Relaxed structures: Zn3SeTe2

In Zn3SeTe2, every Zn atom was replaced by Mg, Mn, Cd or Hg. Each began in the structure of Zn3SeTe2, and the atoms and the lattice relaxed within its symmetry.

Mn3SeTe2 (Imm2), held on the lattice of Zn3SeTe2, spin-polarized, relaxed in PBEsol (VASP):
{"group": "Imm2", "cell": {"a": 4.198, "b": 12.583, "c": 5.915}, "sites": [["Mn", "2b", 0, 0.5, 0.4703], ["Mn", "4d", 0, 0.1581, 0.5147], ["Se", "2a", 0, 0, 0.7547], ["Te", "4d", 0, 0.3359, 0.7478]]}
